Computed properties of Ti2VPt (Ama2)

This crystal was modelled from Ti3Pt (Pm-3n) by replacing 33.3% of the Ti by V in an ordered pattern.

Structure relaxed by r2SCAN in a DFT program. Relaxed separately: the hybrid HSE06, PBEsol and the machine-learned potential MACE-MPA-0.

Computing times, on virtual CPUs of a shared AMD EPYC server
Method | k-points | One run
r2SCAN | 8×8×8 | 2.4 min on 1 CPU
PBEsol | 8×8×8 | 68 s on 1 CPU
r2SCAN+rVV10 | 8×8×8 | 71 s on 1 CPU
HSE06 | 7×7×7 | 77 s on 6 CPUs
MACE-MPA-0 | n/a | under 1 s on 1 CPU
One run is the wall time to compute the 8-atom cell from scratch, at fixed geometry with those k-points, plus any analysis of its bands, orbitals and charges, which differs between methods.

HSE06 tends to make a metal's bands too wide and its moments too large, so a GGA is often nearer to measurement. The density of states is a broadened average over interpolated bands, and can be 20% or more from the value at the Fermi level itself.

data_Ti2VPt
_symmetry_space_group_name_H-M 'Ama2'
_symmetry_Int_Tables_number 40
_cell_length_a 4.964
_cell_length_b 6.963
_cell_length_c 6.963
_cell_angle_alpha 90
_cell_angle_beta 90
_cell_angle_gamma 90
loop_
_atom_site_label
_atom_site_fract_x
_atom_site_fract_y
_atom_site_fract_z
V1 0.25 0.3763 0.3754
Ti1 0.25 0.1248 0.1239
Ti2 0 0 0.5008
Pt1 0.25 0.2483 0.7499

At 0 K, PBEsol finds no imaginary vibration at the zone centre. Its r2SCAN energy of mixing from Ti3Pt and V3Pt in the Pm-3n structure is −16 meV/atom.

Property | r2SCAN | HSE06 | PBEsol | MACE-MPA-0
Formation energy (eV/atom) | −0.643 | −0.666 | −0.620 | −0.585
Volume per atom (Å³) | 15.04 | 14.92 | 14.72 | 15.31
Bulk modulus (GPa) | 190 | 197 | 194 | 168
Density of states within 0.4 eV of E_F (states/eV per atom) | 0.88 | 0.59 | 0.93 | n/a
Shear modulus (GPa) | 91 | 92 | 93 | 73
Debye temperature from elasticity (K) | 418 | 419 | 422 | 377

It has no band gap in r2SCAN, and the states at the Fermi level are mainly Ti d and V d. It has none in HSE06 either.